Relaxed structures: RhIn

In RhIn, every Rh atom was replaced by Pd or Sb. Each began in the structure of RhIn, and the atoms and the lattice relaxed within its symmetry.

RhIn (Pm-3m), relaxed in revPBE (GPAW):
{"group": "Pm-3m", "cell": {"a": 3.257}, "sites": [["In", "1a", 0, 0, 0], ["Rh", "1b", 0.5, 0.5, 0.5]]}

PdIn (Pm-3m), relaxed in PBE (VASP):
{"group": "Pm-3m", "cell": {"a": 3.306}, "sites": [["In", "1a", 0, 0, 0], ["Pd", "1b", 0.5, 0.5, 0.5]]}

PdIn (Pm-3m), relaxed in revPBE (GPAW):
{"group": "Pm-3m", "cell": {"a": 3.324}, "sites": [["In", "1a", 0, 0, 0], ["Pd", "1b", 0.5, 0.5, 0.5]]}

SbIn (Pm-3m), unstable to distortion according to a learned potential, relaxed in PBE (VASP):
{"group": "Pm-3m", "cell": {"a": 3.803}, "sites": [["In", "1a", 0, 0, 0], ["Sb", "1b", 0.5, 0.5, 0.5]]}

SbIn (Pm-3m), unstable to distortion according to a learned potential, relaxed in revPBE (GPAW):
{"group": "Pm-3m", "cell": {"a": 3.82}, "sites": [["In", "1a", 0, 0, 0], ["Sb", "1b", 0.5, 0.5, 0.5]]}

SbIn (Pm-3m), unstable to distortion according to a learned potential, relaxed in r2SCAN (GPAW):
{"group": "Pm-3m", "cell": {"a": 3.773}, "sites": [["In", "1a", 0, 0, 0], ["Sb", "1b", 0.5, 0.5, 0.5]]}

SbIn (Pm-3m), held on the lattice of RhIn, relaxed in PBE (VASP):
{"group": "Pm-3m", "cell": {"a": 3.238}, "sites": [["In", "1a", 0, 0, 0], ["Sb", "1b", 0.5, 0.5, 0.5]]}

SbIn (Pm-3m), held on the lattice of RhIn, relaxed in revPBE (GPAW):
{"group": "Pm-3m", "cell": {"a": 3.258}, "sites": [["In", "1a", 0, 0, 0], ["Sb", "1b", 0.5, 0.5, 0.5]]}

SbIn (Pm-3m), held on the lattice of RhIn, relaxed in r2SCAN (GPAW):
{"group": "Pm-3m", "cell": {"a": 3.214}, "sites": [["In", "1a", 0, 0, 0], ["Sb", "1b", 0.5, 0.5, 0.5]]}
